Relaxed structures: RhNi3Ge4

One point defect at a time was put into RhNi3Ge4: Ni vacancy (site 1 of 3); Ge vacancy (site 1 of 4); Rh vacancy. The perfect cell has 32 atoms. Its lattice was held, and the atoms relaxed.

RhNi3Ge4 (Pm), relaxed in r2SCAN:
{"group": "Pm", "cell": {"a": 5.383, "b": 3.423, "c": 5.99, "beta": 90.01}, "sites": [["Ge", "1a", 0.1945, 0, 0.376], ["Ge", "1a", 0.6824, 0, 0.7259], ["Ge", "1b", 0.31, 0.5, 0.894], ["Ge", "1b", 0.8077, 0.5, 0.2198], ["Ni", "1a", 0.0003, 0, 0.0008], ["Ni", "1a", 0.5057, 0, 0.1077], ["Ni", "1b", 0.495, 0.5, 0.4941], ["Rh", "1b", 0.9961, 0.5, 0.6125]]}

RhNi3Ge4 (Pm), relaxed in PBEsol:
{"group": "Pm", "cell": {"a": 5.384, "b": 3.407, "c": 5.935, "beta": 90.06}, "sites": [["Ge", "1a", 0.1939, 0, 0.3771], ["Ge", "1a", 0.6806, 0, 0.7244], ["Ge", "1b", 0.3106, 0.5, 0.8963], ["Ge", "1b", 0.809, 0.5, 0.2182], ["Ni", "1a", 0.0017, 0, 0.9982], ["Ni", "1a", 0.5077, 0, 0.1108], ["Ni", "1b", 0.4936, 0.5, 0.4912], ["Rh", "1b", 0.9945, 0.5, 0.6146]]}

RhNi3Ge4 (Pm), relaxed in r2SCAN+rVV10:
{"group": "Pm", "cell": {"a": 5.371, "b": 3.411, "c": 5.964, "beta": 90.03}, "sites": [["Ge", "1a", 0.194, 0, 0.3759], ["Ge", "1a", 0.6814, 0, 0.7259], ["Ge", "1b", 0.3107, 0.5, 0.8943], ["Ge", "1b", 0.8083, 0.5, 0.2195], ["Ni", "1a", 0.0008, 0, 0.0001], ["Ni", "1a", 0.5063, 0, 0.1086], ["Ni", "1b", 0.4946, 0.5, 0.4934], ["Rh", "1b", 0.9956, 0.5, 0.6131]]}

A neutral Ni vacancy (site 1 of 3) in RhNi3Ge4 (Pm), 32-atom cell, relaxed in r2SCAN:
31
Lattice="-5.3807 0 -5.9903 5.385 0 -5.9887 5.3829 -6.8466 0.0008" pbc="T T T"
Ni 2.736 -3.436 -11.341
Ge 4.347 -5.229 -10.689
Ge 1.063 0 -9.75
Ge 1.084 -3.412 -9.736
Ni 2.659 -5.156 -9.022
Ni 2.685 -1.683 -9.01
Rh 5.367 -5.109 -8.32
Rh -0.016 -1.738 -8.321
Ge 3.647 -3.433 -7.627
Ge -1.693 0 -7.631
Ge 3.762 0 -7.55
Ge 1.635 -5.172 -6.591
Ge 7.038 -5.123 -6.627
Ge 1.655 -1.724 -6.627
Ni -0.005 -3.498 -5.982
Ni 5.378 -3.349 -5.981
Ni 0.006 0 -5.979
Ni 2.734 -3.411 -5.351
Ni -2.625 0 -5.353
Ni 2.688 0 -5.347
Ge 4.359 -5.108 -4.683
Ge -1.024 -1.738 -4.684
Ge 4.345 -1.618 -4.699
Ge 1.082 -3.435 -3.746
Ge 1.008 0 -3.714
Ni 2.683 -5.164 -3.02
Ni 2.657 -1.69 -3.033
Rh 5.353 -5.093 -2.329
Rh -0.03 -1.753 -2.33
Ge 3.644 -3.414 -1.638
Ge 1.633 -1.674 -0.602

A neutral Ni vacancy (site 1 of 3) in RhNi3Ge4 (Pm), 32-atom cell, relaxed in PBEsol:
31
Lattice="-5.3799 0 -5.9338 5.3889 0 -5.9364 5.3844 -6.8138 -0.0013" pbc="T T T"
Ni 2.764 -3.418 -11.232
Ge 4.365 -5.209 -10.612
Ge 1.119 -3.383 -9.66
Ge 1.04 0 -9.635
Ni 2.654 -5.161 -8.964
Ni 2.688 -1.629 -8.94
Rh 5.359 -5.036 -8.232
Rh -0.026 -1.778 -8.231
Ge 3.605 -3.423 -7.572
Ge -1.675 0 -7.574
Ge 3.826 0 -7.471
Ge 7.046 -5.103 -6.558
Ge 1.662 -1.711 -6.557
Ge 1.625 -5.16 -6.515
Ni 0 -3.47 -5.945
Ni 5.385 -3.343 -5.946
Ni 0.016 0 -5.94
Ni 2.76 -3.396 -5.297
Ni -2.622 0 -5.278
Ni 2.685 0 -5.273
Ge 4.37 -5.086 -4.653
Ge -1.015 -1.728 -4.652
Ge 4.36 -1.605 -4.677
Ge 1.115 -3.431 -3.724
Ge 0.978 0 -3.642
Ni 2.684 -5.185 -3.005
Ni 2.65 -1.653 -3.029
Rh 5.346 -4.998 -2.305
Rh -0.038 -1.816 -2.303
Ge 3.6 -3.391 -1.637
Ge 1.621 -1.654 -0.58

A neutral Ni vacancy (site 1 of 3) in RhNi3Ge4 (Pm), 32-atom cell, relaxed in r2SCAN+rVV10:
31
Lattice="-5.3679 0 -5.9642 5.3737 0 -5.9639 5.3708 -6.8225 0.0002" pbc="T T T"
Ni 2.736 -3.424 -11.289
Ge 4.345 -5.214 -10.649
Ge 1.085 -3.399 -9.696
Ge 1.054 0 -9.712
Ni 2.653 -5.141 -8.99
Ni 2.679 -1.671 -8.975
Rh 5.352 -5.085 -8.282
Rh -0.018 -1.737 -8.282
Ge 3.63 -3.422 -7.597
Ge -1.691 0 -7.599
Ge 3.758 0 -7.514
Ge 1.633 -5.157 -6.56
Ge 7.026 -5.105 -6.599
Ge 1.656 -1.717 -6.599
Ni -0.003 -3.483 -5.96
Ni 5.368 -3.34 -5.96
Ni 0.009 0 -5.957
Ni 2.733 -3.398 -5.325
Ni -2.614 0 -5.324
Ni 2.681 0 -5.319
Ge 4.353 -5.091 -4.665
Ge -1.018 -1.732 -4.665
Ge 4.342 -1.608 -4.685
Ge 1.082 -3.424 -3.732
Ge 1.001 0 -3.695
Ni 2.676 -5.152 -3.011
Ni 2.65 -1.681 -3.026
Rh 5.339 -5.068 -2.316
Rh -0.032 -1.754 -2.316
Ge 3.627 -3.4 -1.633
Ge 1.63 -1.666 -0.596

A neutral Ge vacancy (site 1 of 4) in RhNi3Ge4 (Pm), 32-atom cell, relaxed in r2SCAN:
31
Lattice="-5.3807 0 -5.9903 5.385 0 -5.9887 5.3829 -6.8466 0.0008" pbc="T T T"
Ni 0.006 0 -11.932
Ni 2.724 -3.447 -11.351
Ge 4.33 -5.156 -10.685
Ge 1.076 -3.435 -9.733
Ge 1.068 0 -9.707
Ni 2.673 -5.16 -8.98
Ni 2.638 -1.727 -9.026
Rh 5.371 -5.106 -8.335
Rh -0.012 -1.741 -8.336
Ge 3.654 -3.402 -7.624
Ge -1.679 0 -7.616
Ge 7.147 -5.221 -6.702
Ge 1.764 -1.626 -6.703
Ge 1.654 -5.125 -6.63
Ni 0.013 -3.398 -5.98
Ni 5.396 -3.449 -5.979
Ni 0.029 0 -5.985
Ni 2.722 -3.4 -5.362
Ni -2.652 0 -5.342
Ni 2.67 0 -5.254
Ge 4.336 -5.149 -4.657
Ge -1.047 -1.698 -4.658
Ge 4.328 -1.69 -4.695
Ge 1.074 -3.412 -3.743
Ge 0.986 0 -3.651
Ni 2.636 -5.119 -3.037
Ni 2.671 -1.686 -2.991
Rh 5.352 -5.061 -2.346
Rh -0.031 -1.786 -2.347
Ge 3.652 -3.445 -1.634
Ge 1.652 -1.721 -0.641

A neutral Ge vacancy (site 1 of 4) in RhNi3Ge4 (Pm), 32-atom cell, relaxed in PBEsol:
31
Lattice="-5.3799 0 -5.9338 5.3889 0 -5.9364 5.3844 -6.8138 -0.0013" pbc="T T T"
Ni 2.726 -3.428 -11.22
Ge 4.346 -5.12 -10.606
Ge 1.063 0 -9.65
Ge 1.06 -3.429 -9.608
Ni 2.636 -1.704 -8.957
Ni 2.67 -5.123 -8.917
Rh 5.368 -5.118 -8.251
Rh -0.017 -1.695 -8.25
Ge 3.67 -3.385 -7.574
Ge -1.705 0 -7.543
Ge 7.162 -5.197 -6.638
Ge 1.659 -5.102 -6.553
Ge 1.778 -1.617 -6.636
Ni 0.028 -3.365 -5.941
Ni 5.412 -3.449 -5.942
Ni 0.047 0 -5.947
Ni 5.365 0 -5.948
Ni 2.722 -3.386 -5.285
Ni -2.629 0 -5.272
Ni 2.703 0 -5.205
Ge 4.342 -1.694 -4.671
Ge 4.347 -5.121 -4.62
Ge -1.037 -1.693 -4.619
Ge 1.055 -3.384 -3.673
Ge 1.016 0 -3.64
Ni 2.631 -5.11 -3.022
Ni 2.666 -1.691 -2.982
Rh 5.328 -5.105 -2.295
Rh -0.056 -1.708 -2.294
Ge 3.665 -3.428 -1.639
Ge 1.654 -1.712 -0.618

A neutral Ge vacancy (site 1 of 4) in RhNi3Ge4 (Pm), 32-atom cell, relaxed in r2SCAN+rVV10:
31
Lattice="-5.3679 0 -5.9642 5.3737 0 -5.9639 5.3708 -6.8225 0.0002" pbc="T T T"
Ni -0.002 0 -11.902
Ni 2.718 -3.435 -11.294
Ge 4.327 -5.135 -10.644
Ge 1.067 -3.428 -9.682
Ge 1.061 0 -9.677
Ni 2.631 -1.714 -8.99
Ni 2.665 -5.139 -8.947
Rh 5.357 -5.097 -8.297
Rh -0.014 -1.726 -8.297
Ge 3.647 -3.39 -7.594
Ge -1.684 0 -7.581
Ge 7.139 -5.205 -6.676
Ge 1.769 -1.617 -6.676
Ge 1.655 -5.107 -6.599
Ni 0.018 -3.38 -5.957
Ni 5.388 -3.442 -5.957
Ni 0.034 0 -5.964
Ni 2.715 -3.388 -5.33
Ni -2.64 0 -5.313
Ni 2.675 0 -5.233
Ge 4.324 -1.688 -4.68
Ge 4.33 -5.13 -4.637
Ge -1.04 -1.692 -4.637
Ge 1.065 -3.395 -3.718
Ge 0.991 0 -3.646
Ni 2.629 -5.108 -3.026
Ni 2.663 -1.684 -2.983
Rh 5.331 -5.065 -2.325
Rh -0.039 -1.758 -2.325
Ge 3.644 -3.433 -1.63
Ge 1.652 -1.715 -0.635

A neutral Rh vacancy in RhNi3Ge4 (Pm), 32-atom cell, relaxed in r2SCAN:
31
Lattice="-5.3807 0 -5.9903 5.385 0 -5.9887 5.3829 -6.8466 0.0008" pbc="T T T"
Ni 2.748 -3.453 -11.325
Ge 4.389 -5.135 -10.665
Ge 1.055 -3.517 -9.694
Ge 1.042 -0.021 -9.713
Ni 2.653 -5.135 -9.009
Ni 2.673 -1.711 -8.988
Rh 5.362 -5.135 -8.311
Rh -0.002 -1.777 -8.319
Ge 9.128 -6.782 -7.667
Ge 3.681 -3.418 -7.613
Ge -1.702 -0.005 -7.614
Ge 1.507 -5.135 -6.792
Ge 7.067 -5.135 -6.645
Ge 1.694 -1.697 -6.617
Ni 0.015 -3.393 -5.978
Ni 5.385 -3.415 -5.975
Ni 0.002 -0.008 -5.975
Ni 5.398 -0.03 -5.977
Ni 2.684 -6.784 -5.36
Ni 2.684 -3.486 -5.36
Ni 8.129 -6.817 -5.334
Ge -1.073 -1.691 -4.672
Ge 4.31 -1.732 -4.671
Ge 4.342 -5.135 -4.644
Ge 6.436 -6.753 -3.704
Ge 1.04 -3.402 -3.724
Ni 2.674 -5.135 -3.018
Ni 2.671 -1.712 -2.998
Rh -0.004 -1.646 -2.33
Ge 3.743 -3.488 -1.678
Ge 1.692 -1.726 -0.627

A neutral Rh vacancy in RhNi3Ge4 (Pm), 32-atom cell, relaxed in PBEsol:
31
Lattice="-5.3799 0 -5.9338 5.3889 0 -5.9364 5.3844 -6.8138 -0.0013" pbc="T T T"
Ni 2.765 -3.442 -11.2
Ge 4.409 -5.11 -10.582
Ge 1.052 -3.497 -9.589
Ge 1.043 -0.02 -9.619
Ni 2.664 -5.11 -8.951
Ni 2.668 -1.697 -8.92
Rh 5.359 -5.11 -8.225
Rh -0.007 -1.757 -8.227
Ge 9.137 -6.739 -7.611
Ge 3.675 -3.403 -7.554
Ge -1.709 -0.003 -7.553
Ge 1.484 -5.11 -6.75
Ge 7.072 -5.11 -6.571
Ge 1.711 -1.685 -6.542
Ni 0.023 -3.361 -5.934
Ni 5.401 -3.396 -5.938
Ni 0.016 -0.011 -5.936
Ni 5.407 -0.046 -5.935
Ni 8.145 -6.779 -5.266
Ni 2.689 -6.727 -5.302
Ni 2.689 -3.494 -5.302
Ge 4.359 -5.11 -4.613
Ge -1.074 -1.672 -4.636
Ge 4.31 -1.735 -4.637
Ge 6.432 -6.724 -3.656
Ge 1.038 -3.386 -3.684
Ni 2.663 -5.11 -3.011
Ni 2.663 -1.71 -2.984
Rh -0.012 -1.65 -2.292
Ge 3.748 -3.482 -1.675
Ge 1.706 -1.722 -0.607

A neutral Rh vacancy in RhNi3Ge4 (Pm), 32-atom cell, relaxed in r2SCAN+rVV10:
31
Lattice="-5.3679 0 -5.9642 5.3737 0 -5.9639 5.3708 -6.8225 0.0002" pbc="T T T"
Ni 2.746 -3.442 -11.27
Ge 4.385 -5.117 -10.622
Ge 1.038 -0.021 -9.673
Ge 1.049 -3.507 -9.65
Ni 2.649 -5.117 -8.976
Ni 2.666 -1.704 -8.953
Rh 5.348 -5.117 -8.273
Rh -0.003 -1.768 -8.28
Ge 9.108 -6.755 -7.637
Ge 3.669 -3.406 -7.582
Ge -1.702 -0.005 -7.582
Ge 1.499 -5.117 -6.77
Ge 7.055 -5.117 -6.616
Ge 1.696 -1.69 -6.586
Ni 0.018 -3.379 -5.956
Ni 5.378 -3.402 -5.954
Ni 0.007 -0.009 -5.954
Ni 5.389 -0.032 -5.956
Ni 2.681 -6.754 -5.335
Ni 8.113 -6.791 -5.305
Ni 2.681 -3.48 -5.335
Ge -1.069 -1.683 -4.653
Ge 4.301 -1.728 -4.653
Ge 4.341 -5.117 -4.623
Ge 6.417 -6.727 -3.686
Ge 1.036 -3.39 -3.709
Ni 2.666 -5.117 -3.011
Ni 2.663 -1.708 -2.989
Rh -0.006 -1.643 -2.316
Ge 3.734 -3.479 -1.673
Ge 1.694 -1.721 -0.622
